Crystal record: HfZrNi2 (Amm2)

HfZrNi2 was derived from ScZrNi2 (Amm2) by replacing Sc by Hf.

r2SCAN: meta-GGA DFT (our DFT code), gave the structure
PBEsol: plane-wave DFT (our DFT code), relaxed for itself

Computing times, on virtual CPUs of a shared AMD EPYC server
Method | k-points | One run
r2SCAN (our DFT code) | 9×12×12 | 80 s on 1 CPU
r2SCAN (VASP) | 9×12×12 | not given
PBEsol (our DFT code) | 9×12×12 | 66 s on 1 CPU
revTPSS (VASP) | 9×12×12 | not given
HSE06 (our DFT code) | 7×10×10 | 63 s on 6 CPUs
HSEsol+SOC (our DFT code) | 7×10×10 | 3.4 min on 16 CPUs
One run is the wall time to compute the 4-atom cell from scratch, at fixed geometry with those k-points, plus any analysis of its bands, orbitals and charges, which differs between methods.

The properties listed below are for a state with no moment on Ni. The plasma energy is the unscreened one, from the bands' slopes on the Fermi surface, which was sampled on a fine grid of its own, and not on the k-mesh. It is not the plasmon's energy, which is shifted by transitions between bands. Among metals that have been measured, Drude fits to optical data mostly come within 10% of such values for simple and noble metals. They are up to about 40% lower for transition metals and their compounds, and lower still for strongly correlated ones. The mean over directions is a root mean square. Spin-orbit coupling can matter with Hf: in tests on metals with 5d elements, it lowered the plasma energy by 5% typically and 17% at most. The product ρλ of resistivity and mean free path follows from the Fermi surface alone, which was sampled on a fine grid of its own, and not on the k-mesh. It assumes one mean free path λ for all electrons, and gives neither ρ nor λ by itself. The smaller it is, the less resistivity a thin film's or wire's surfaces add. As a guide to real films it is rough: among metals that have been measured, fits to resistivity against thickness match it for some, and are larger for most, at times tenfold. The mean over directions is a harmonic one. Spin-orbit coupling can matter with Hf: in tests on W and Pt, it raised ρλ by 10 to 25%.

The crystal is orthorhombic (Amm2). Its primitive cell in fractional coordinates:
a, b, c = 4.04, 5.221, 5.221 Å; α, β, γ = 36.19°, 90°, 90°
Hf 0 0.9977 0.9977
Ni 0 0.2763 0.2763
Ni 0.5 0.4434 0.4434
Zr 0.5 0.7201 0.7201

Property | r2SCAN | PBEsol
Formation energy (eV/atom) | −0.480 | −0.495
Volume per atom (Å³) | 16.26 | 15.94
Drude plasma energy (mean over directions), in eV | 3.71 | 3.75
Resistivity times mean free path, ρλ (mean over directions), in 10⁻¹⁶ Ω m² | 15.9 | 14.5

It has no band gap in r2SCAN. It has none in HSE06 or HSEsol+SOC either.

At 0 K, PBEsol finds no imaginary vibration in a supercell of 192 atoms.